Crystal record: Y3Sc2InN6 (P4/mmm)

The starting structure is that of ScN (Fm-3m), with 1/2 of the Sc replaced by Y and 1/6 of the Sc replaced by In in one ordered arrangement.

Method
Structure relaxed by HSE06 in our DFT code. Relaxed separately: r2SCAN (our DFT code) and r2SCAN+SOC (our DFT code).

Computing times, on virtual CPUs of a shared AMD EPYC server
Method | k-points | One run
HSE06 (our DFT code) | 7×7×2 | 47 s on 2 CPUs
r2SCAN (our DFT code) | 7×7×2 | 25 s on 1 CPU
r2SCAN+SOC (our DFT code) | 7×7×2 | 88 s on 1 CPU
HLE17 (VASP) | 7×7×2 | not given
HSE12 (our DFT code) | 5×5×2 | 70 s on 1 CPU
One run is the wall time to compute the 12-atom cell from scratch, at fixed geometry with those k-points, plus any analysis of its bands, orbitals and charges, which differs between methods. Semilocal runs correct the energies, forces and stresses of HSE12 (our DFT code) for a coarse k-mesh, and a single run's time leaves them out.

Structure
The crystal is tetragonal (P4/mmm). Its primitive cell in POSCAR format:
Y3Sc2InN6
1.0
3.3451 0 0
0 3.3451 0
0 0 14.169
N Sc Y In
6 2 3 1
Direct
0 0 0.8257
0.5 0.5 0
0 0 0.1743
0.5 0.5 0.3343
0 0 0.5
0.5 0.5 0.6657
0 0 0.6651
0 0 0.3349
0.5 0.5 0.8311
0.5 0.5 0.1689
0.5 0.5 0.5
0 0 0

Stability
At 0 K, PBEsol in our DFT code finds it unstable, with imaginary vibration at the zone centre (down to 174i cm⁻¹), though the hybrid HSE12 in our DFT code finds no imaginary vibration at the zone centre.

Properties
Property | Method and value
Band gap (eV) | HSE06 gives 1.22, r2SCAN gives 0.65, r2SCAN+SOC gives 0.62
Formation energy (eV/atom) | HSE06 gives −1.499, r2SCAN gives −1.635, r2SCAN+SOC gives −1.635
Volume per atom (Å³) | HSE06 gives 13.21, r2SCAN gives 13.33, r2SCAN+SOC gives 13.33
Harmonic-mean electron mass (m_e) | r2SCAN gives 0.272
Harmonic-mean hole mass (m_e) | r2SCAN gives 0.40

In HSE06 the gap is direct. Local-orbital LDA in the program CP2K disagrees on the band gap, giving 0.13 eV. PBEsol in our DFT code disagrees on the band gap, giving 0.16 eV.